Relaxed structures: C18H12N2S2

In C18H12N2S2, every S atom was replaced by O, Se or Te. Each began in the structure of C18H12N2S2, and the atoms and the lattice relaxed within its symmetry.

C18H12N2S2 (C2), relaxed in r2SCAN+D3(BJ):
{"group": "C2", "cell": {"a": 16.215, "b": 6.868, "c": 6.941, "beta": 109.68}, "sites": [["C", "4c", 0.0387, 0.2325, 0.0913], ["C", "4c", 0.0955, 0.9397, 0.815], ["C", "4c", 0.1083, 0.1023, 0.1477], ["C", "4c", 0.1115, 0.7809, 0.7091], ["C", "4c", 0.122, 0.9365, 0.0291], ["C", "4c", 0.1544, 0.6169, 0.8141], ["C", "4c", 0.1658, 0.7718, 0.1328], ["C", "4c", 0.167, 0.1538, 0.3442], ["C", "4c", 0.1819, 0.6136, 0.0265], ["H", "4c", 0.0646, 0.0684, 0.7318], ["H", "4c", 0.0907, 0.7859, 0.5434], ["H", "4c", 0.1662, 0.4926, 0.7312], ["H", "4c", 0.1868, 0.7678, 0.2981], ["H", "4c", 0.2157, 0.487, 0.1092], ["H", "4c", 0.2271, 0.0759, 0.4228], ["N", "4c", 0.1468, 0.3075, 0.4329], ["S", "4c", 0.0535, 0.3992, 0.2834]]}

C18H12N2S2 (C2), relaxed in rVV10:
{"group": "C2", "cell": {"a": 16.204, "b": 6.855, "c": 6.961, "beta": 109.62}, "sites": [["C", "4c", 0.0386, 0.2352, 0.0918], ["C", "4c", 0.096, 0.9408, 0.815], ["C", "4c", 0.1085, 0.1042, 0.1489], ["C", "4c", 0.1118, 0.7805, 0.7087], ["C", "4c", 0.1223, 0.9374, 0.0297], ["C", "4c", 0.1544, 0.6146, 0.8137], ["C", "4c", 0.1656, 0.7706, 0.1335], ["C", "4c", 0.1672, 0.1548, 0.3469], ["C", "4c", 0.1817, 0.611, 0.0267], ["H", "4c", 0.0655, 0.071, 0.7315], ["H", "4c", 0.0911, 0.7857, 0.5424], ["H", "4c", 0.1663, 0.4894, 0.7304], ["H", "4c", 0.1866, 0.7663, 0.2994], ["H", "4c", 0.2157, 0.4833, 0.1097], ["H", "4c", 0.2275, 0.0756, 0.4256], ["N", "4c", 0.1469, 0.309, 0.4378], ["S", "4c", 0.0525, 0.4027, 0.2861]]}

C18H12N2O2 (C2), relaxed in rVV10:
{"group": "C2", "cell": {"a": 15.582, "b": 7.966, "c": 5.405, "beta": 94.19}, "sites": [["C", "4c", 0.0379, 0.2162, 0.086], ["C", "4c", 0.0835, 0.883, 0.8054], ["C", "4c", 0.0968, 0.72, 0.7213], ["C", "4c", 0.1038, 0.1024, 0.1407], ["C", "4c", 0.1205, 0.9362, 0.038], ["C", "4c", 0.1482, 0.6079, 0.8655], ["C", "4c", 0.1548, 0.1852, 0.3346], ["C", "4c", 0.1743, 0.8233, 0.1777], ["C", "4c", 0.188, 0.6612, 0.0919], ["H", "4c", 0.0441, 0.9701, 0.6905], ["H", "4c", 0.068, 0.6795, 0.5415], ["H", "4c", 0.157, 0.4806, 0.7979], ["H", "4c", 0.2039, 0.862, 0.3576], ["H", "4c", 0.2145, 0.1417, 0.4297], ["H", "4c", 0.2287, 0.574, 0.2025], ["N", "4c", 0.1247, 0.3333, 0.3918], ["O", "4c", 0.0494, 0.3558, 0.2334]]}

C18H12N2Se2 (C2), relaxed in rVV10:
{"group": "C2", "cell": {"a": 17.995, "b": 5.899, "c": 7.79, "beta": 115.6}, "sites": [["C", "4c", 0.0381, 0.7597, 0.9891], ["C", "4c", 0.0962, 0.0361, 0.3711], ["C", "4c", 0.1086, 0.8898, 0.0793], ["C", "4c", 0.1126, 0.2013, 0.5113], ["C", "4c", 0.1236, 0.0632, 0.228], ["C", "4c", 0.1566, 0.3973, 0.5116], ["C", "4c", 0.1696, 0.2584, 0.2329], ["C", "4c", 0.1702, 0.8375, 0.0134], ["C", "4c", 0.1857, 0.4237, 0.3727], ["H", "4c", 0.0638, 0.8826, 0.3765], ["H", "4c", 0.0918, 0.1738, 0.6222], ["H", "4c", 0.1694, 0.5267, 0.6205], ["H", "4c", 0.1934, 0.2807, 0.127], ["H", "4c", 0.2216, 0.573, 0.3744], ["H", "4c", 0.2296, 0.9256, 0.0686], ["N", "4c", 0.1569, 0.6792, 0.8844], ["Se", "4c", 0.0527, 0.5593, 0.8153]]}

C18H12N2Te2 (C2), relaxed in rVV10:
{"group": "C2", "cell": {"a": 18.401, "b": 5.766, "c": 7.962, "beta": 115.04}, "sites": [["C", "4c", 0.0363, 0.7735, 0.9856], ["C", "4c", 0.1048, 0.0203, 0.3775], ["C", "4c", 0.1071, 0.8971, 0.0745], ["C", "4c", 0.1234, 0.1783, 0.5228], ["C", "4c", 0.1246, 0.0656, 0.2281], ["C", "4c", 0.1619, 0.3875, 0.5217], ["C", "4c", 0.1661, 0.2728, 0.2324], ["C", "4c", 0.1682, 0.8493, 0.009], ["C", "4c", 0.1838, 0.4325, 0.3764], ["H", "4c", 0.0768, 0.857, 0.3845], ["H", "4c", 0.1095, 0.133, 0.6392], ["H", "4c", 0.1768, 0.5127, 0.6341], ["H", "4c", 0.1855, 0.3089, 0.1232], ["H", "4c", 0.2157, 0.5916, 0.3769], ["H", "4c", 0.2253, 0.9445, 0.0687], ["N", "4c", 0.1598, 0.6955, 0.8805], ["Te", "4c", 0.0486, 0.5477, 0.7905]]}
